Relaxed structures: TiV3Mo8

In TiV3Mo8, a fraction x of the V atoms was replaced by Hf. Every composition used one cell of 12 atoms with 3 of these sites, and the atoms and the lattice relaxed.

HfTiV2Mo8 (Pmm2), relaxed in PBEsol (GPAW):
{"group": "Pmm2", "cell": {"a": 5.178, "b": 5.189, "c": 7.308}, "sites": [["Hf", "1b", 0, 0.5, 0.2502], ["Mo", "2e", 0.2515, 0, 0.1225], ["Mo", "2f", 0.2512, 0.5, 0.6272], ["Mo", "2g", 0, 0.2477, 0.8697], ["Mo", "2h", 0.5, 0.2473, 0.3802], ["Ti", "1d", 0.5, 0.5, 0.9976], ["V", "1a", 0, 0, 0.5015], ["V", "1c", 0.5, 0, 0.7514]]}

Hf2TiVMo8 (P-4m2), relaxed in PBEsol (GPAW):
{"group": "P-4m2", "cell": {"a": 5.23, "c": 7.382}, "sites": [["Hf", "2g", 0, 0.5, 0.2504], ["Mo", "4j", 0, 0.2499, 0.8735], ["Mo", "4k", 0.2491, 0.5, 0.6239], ["Ti", "1b", 0.5, 0.5, 0], ["V", "1d", 0, 0, 0.5]]}

Hf3TiMo8 (P-4m2), relaxed in PBEsol (GPAW):
{"group": "P-4m2", "cell": {"a": 5.273, "c": 7.453}, "sites": [["Hf", "1d", 0, 0, 0.5], ["Hf", "2g", 0, 0.5, 0.2477], ["Mo", "4j", 0, 0.251, 0.8764], ["Mo", "4k", 0.2508, 0.5, 0.6266], ["Ti", "1b", 0.5, 0.5, 0]]}
